Relaxed structures: TiPd2

In TiPd2, one Pd atom in 18 was replaced by Li or In. All runs used one cell of 27 atoms, in which the atoms and the lattice relaxed.

TiPd2 (I4/mmm), relaxed in r2SCAN+rVV10+SOC:
{"group": "I4/mmm", "cell": {"a": 3.235, "c": 8.626}, "sites": [["Pd", "4e", 0, 0, 0.3424], ["Ti", "2a", 0, 0, 0]]}

TiPd2 (I4/mmm), relaxed in HSE12s:
{"group": "I4/mmm", "cell": {"a": 3.226, "c": 8.714}, "sites": [["Pd", "4e", 0, 0, 0.3441], ["Ti", "2a", 0, 0, 0]]}

Li substituting for Pd in TiPd2 (I4/mmm), 1 in 18, relaxed in r2SCAN:
{"group": "I4mm", "cell": {"a": 9.747, "c": 8.627}, "sites": [["Li", "2a", 0, 0, 0.9888], ["Pd", "2a", 0, 0, 0.3093], ["Pd", "8c", 0.1589, 0.1589, 0.8224], ["Pd", "8c", 0.1683, 0.1683, 0.5025], ["Pd", "8d", 0, 0.3226, 0.0164], ["Pd", "8d", 0, 0.3432, 0.3311], ["Ti", "2a", 0, 0, 0.6454], ["Ti", "8c", 0.1703, 0.1703, 0.1767], ["Ti", "8d", 0, 0.3339, 0.665]]}

Li substituting for Pd in TiPd2 (I4/mmm), 1 in 18, relaxed in PBEsol:
{"group": "I4mm", "cell": {"a": 9.688, "c": 8.549}, "sites": [["Li", "2a", 0, 0, 0.9905], ["Pd", "2a", 0, 0, 0.3119], ["Pd", "8c", 0.1583, 0.1583, 0.8227], ["Pd", "8c", 0.1692, 0.1692, 0.5021], ["Pd", "8d", 0, 0.3232, 0.0158], ["Pd", "8d", 0, 0.3427, 0.3311], ["Ti", "2a", 0, 0, 0.6448], ["Ti", "8c", 0.1703, 0.1703, 0.1765], ["Ti", "8d", 0, 0.3339, 0.665]]}

Li substituting for Pd in TiPd2 (I4/mmm), 1 in 18, relaxed in r2SCAN+rVV10+SOC:
{"group": "I4mm", "cell": {"a": 9.71, "c": 8.591}, "sites": [["Li", "2a", 0, 0, 0.989], ["Pd", "2a", 0, 0, 0.3096], ["Pd", "8c", 0.1588, 0.1588, 0.8232], ["Pd", "8c", 0.1683, 0.1683, 0.5025], ["Pd", "8d", 0, 0.3235, 0.0158], ["Pd", "8d", 0, 0.3426, 0.331], ["Ti", "2a", 0, 0, 0.6459], ["Ti", "8c", 0.1702, 0.1702, 0.176], ["Ti", "8d", 0, 0.3338, 0.6653]]}

Li substituting for Pd in TiPd2 (I4/mmm), 1 in 18, relaxed in HSE06:
{"group": "I4mm", "cell": {"a": 9.713, "c": 8.652}, "sites": [["Li", "2a", 0, 0, 0.9882], ["Pd", "2a", 0, 0, 0.3094], ["Pd", "8c", 0.1593, 0.1593, 0.8219], ["Pd", "8c", 0.1683, 0.1683, 0.5038], ["Pd", "8d", 0, 0.3236, 0.0169], ["Pd", "8d", 0, 0.3424, 0.3297], ["Ti", "2a", 0, 0, 0.6456], ["Ti", "8c", 0.1702, 0.1702, 0.177], ["Ti", "8d", 0, 0.334, 0.6649]]}

Li substituting for Pd in TiPd2 (I4/mmm), 1 in 18, relaxed in HSE12s:
{"group": "I4mm", "cell": {"a": 9.697, "c": 8.647}, "sites": [["Li", "2a", 0, 0, 0.9874], ["Pd", "2a", 0, 0, 0.3082], ["Pd", "8c", 0.1593, 0.1593, 0.8221], ["Pd", "8c", 0.168, 0.168, 0.5042], ["Pd", "8d", 0, 0.3239, 0.0169], ["Pd", "8d", 0, 0.342, 0.3295], ["Ti", "2a", 0, 0, 0.6457], ["Ti", "8c", 0.1703, 0.1703, 0.1769], ["Ti", "8d", 0, 0.3339, 0.6651]]}

In substituting for Pd in TiPd2 (I4/mmm), 1 in 18, relaxed in r2SCAN:
{"group": "I4mm", "cell": {"a": 9.808, "c": 8.664}, "sites": [["In", "2a", 0, 0, 0.9957], ["Pd", "2a", 0, 0, 0.3179], ["Pd", "8c", 0.1617, 0.1617, 0.8183], ["Pd", "8c", 0.1691, 0.1691, 0.5021], ["Pd", "8d", 0, 0.3222, 0.0164], ["Pd", "8d", 0, 0.3437, 0.3311], ["Ti", "2a", 0, 0, 0.6422], ["Ti", "8c", 0.1728, 0.1728, 0.1808], ["Ti", "8d", 0, 0.3351, 0.6623]]}

In substituting for Pd in TiPd2 (I4/mmm), 1 in 18, relaxed in PBEsol:
{"group": "I4mm", "cell": {"a": 9.753, "c": 8.58}, "sites": [["In", "2a", 0, 0, 0.9971], ["Pd", "2a", 0, 0, 0.3197], ["Pd", "8c", 0.1615, 0.1615, 0.8187], ["Pd", "8c", 0.1696, 0.1696, 0.5016], ["Pd", "8d", 0, 0.3225, 0.0157], ["Pd", "8d", 0, 0.3437, 0.3313], ["Ti", "2a", 0, 0, 0.6421], ["Ti", "8c", 0.1729, 0.1729, 0.1806], ["Ti", "8d", 0, 0.3351, 0.6623]]}

In substituting for Pd in TiPd2 (I4/mmm), 1 in 18, relaxed in r2SCAN+rVV10+SOC:
{"group": "I4mm", "cell": {"a": 9.772, "c": 8.625}, "sites": [["In", "2a", 0, 0, 0.9959], ["Pd", "2a", 0, 0, 0.3183], ["Pd", "8c", 0.1618, 0.1618, 0.819], ["Pd", "8c", 0.1691, 0.1691, 0.502], ["Pd", "8d", 0, 0.3228, 0.0158], ["Pd", "8d", 0, 0.3432, 0.3312], ["Ti", "2a", 0, 0, 0.6426], ["Ti", "8c", 0.1728, 0.1728, 0.1803], ["Ti", "8d", 0, 0.3351, 0.6626]]}

In substituting for Pd in TiPd2 (I4/mmm), 1 in 18, relaxed in HSE06:
{"group": "I4mm", "cell": {"a": 9.771, "c": 8.69}, "sites": [["In", "2a", 0, 0, 0.9958], ["Pd", "2a", 0, 0, 0.317], ["Pd", "8c", 0.1615, 0.1615, 0.8175], ["Pd", "8c", 0.169, 0.169, 0.5028], ["Pd", "8d", 0, 0.3219, 0.0172], ["Pd", "8d", 0, 0.3433, 0.3301], ["Ti", "2a", 0, 0, 0.6418], ["Ti", "8c", 0.173, 0.173, 0.1819], ["Ti", "8d", 0, 0.3352, 0.6619]]}

In substituting for Pd in TiPd2 (I4/mmm), 1 in 18, relaxed in HSE12s:
{"group": "I4mm", "cell": {"a": 9.753, "c": 8.686}, "sites": [["In", "2a", 0, 0, 0.9949], ["Pd", "2a", 0, 0, 0.3158], ["Pd", "8c", 0.1616, 0.1616, 0.8177], ["Pd", "8c", 0.1687, 0.1687, 0.5031], ["Pd", "8d", 0, 0.322, 0.0173], ["Pd", "8d", 0, 0.3431, 0.33], ["Ti", "2a", 0, 0, 0.6417], ["Ti", "8c", 0.173, 0.173, 0.1819], ["Ti", "8d", 0, 0.3351, 0.6619]]}
